Relaxed structures: Cs3RbLi2In2Cl12

In Cs3RbLi2In2Cl12, every Cl atom was replaced by F, Br or I. Each began in the structure of Cs3RbLi2In2Cl12, and the atoms and the lattice relaxed within its symmetry.

Cs3RbLi2In2F12 (R3m), unstable to distortion according to a learned potential, relaxed in PBEsol (VASP):
{"group": "R3m", "cell": {"a": 6.144, "c": 30.14}, "sites": [["Cs", "3a", 0, 0, 0.2834], ["Cs", "3a", 0, 0, 0.7167], ["Cs", "3a", 0, 0, 0.8723], ["F", "9b", 0.0087, 0.5043, 0.7068], ["F", "9b", 0.0298, 0.5149, 0.123], ["F", "9b", 0.1697, 0.3395, 0.6277], ["F", "9b", 0.1802, 0.3603, 0.2092], ["In", "3a", 0, 0, 0.0004], ["In", "3a", 0, 0, 0.4997], ["Li", "3a", 0, 0, 0.4026], ["Li", "3a", 0, 0, 0.5987], ["Rb", "3a", 0, 0, 0.1263]]}

Cs3RbLi2In2Br12 (R3m), relaxed in PBEsol (VASP):
{"group": "R3m", "cell": {"a": 7.598, "c": 38.156}, "sites": [["Br", "9b", 0.0044, 0.5022, 0.708], ["Br", "9b", 0.006, 0.503, 0.1249], ["Br", "9b", 0.1679, 0.3358, 0.6262], ["Br", "9b", 0.1695, 0.3389, 0.2082], ["Cs", "3a", 0, 0, 0.2938], ["Cs", "3a", 0, 0, 0.7069], ["Cs", "3a", 0, 0, 0.8754], ["In", "3a", 0, 0, 0.0001], ["In", "3a", 0, 0, 0.4999], ["Li", "3a", 0, 0, 0.4159], ["Li", "3a", 0, 0, 0.5838], ["Rb", "3a", 0, 0, 0.1227]]}

Cs3RbLi2In2I12 (R3m), relaxed in PBEsol (VASP):
{"group": "R3m", "cell": {"a": 8.181, "c": 41.384}, "sites": [["Cs", "3a", 0, 0, 0.2969], ["Cs", "3a", 0, 0, 0.7038], ["Cs", "3a", 0, 0, 0.8771], ["I", "9b", 0, 0.5, 0.8746], ["I", "9b", 0.0002, 0.5001, 0.1256], ["I", "9b", 0.0021, 0.5011, 0.7082], ["I", "9b", 0.1668, 0.3336, 0.626], ["In", "3a", 0, 0, 0], ["In", "3a", 0, 0, 0.5002], ["Li", "3a", 0, 0, 0.4192], ["Li", "3a", 0, 0, 0.5808], ["Rb", "3a", 0, 0, 0.119]]}

Cs3RbLi2In2Br12 (R3m), held on the lattice of Cs3RbLi2In2Cl12, relaxed in r2SCAN (VASP):
{"group": "R3m", "cell": {"a": 7.299, "c": 36.187}, "sites": [["Br", "9b", 0.001, 0.5005, 0.2905], ["Br", "9b", 0.0073, 0.5036, 0.8758], ["Br", "9b", 0.1684, 0.3367, 0.0421], ["Br", "9b", 0.1709, 0.3418, 0.4583], ["Cs", "3a", 0, 0, 0.1252], ["Cs", "3a", 0, 0, 0.2922], ["Cs", "3a", 0, 0, 0.7074], ["In", "3a", 0, 0, 0.5002], ["In", "3a", 0, 0, 0.9999], ["Li", "3a", 0, 0, 0.4157], ["Li", "3a", 0, 0, 0.5842], ["Rb", "3a", 0, 0, 0.8752]]}

Cs3RbLi2In2Br12 (R3m), held on the lattice of Cs3RbLi2In2Cl12, relaxed in PBEsol (VASP):
{"group": "R3m", "cell": {"a": 7.223, "c": 35.959}, "sites": [["Br", "9b", 0.0056, 0.5028, 0.291], ["Br", "9b", 0.0119, 0.506, 0.8752], ["Br", "9b", 0.168, 0.3359, 0.043], ["Br", "9b", 0.1721, 0.3441, 0.4576], ["Cs", "3a", 0, 0, 0.2933], ["Cs", "3a", 0, 0, 0.7072], ["Cs", "3a", 0, 0, 0.8752], ["In", "3a", 0, 0, 0.4998], ["In", "3a", 0, 0, 0], ["Li", "3a", 0, 0, 0.4168], ["Li", "3a", 0, 0, 0.5827], ["Rb", "3a", 0, 0, 0.1244]]}
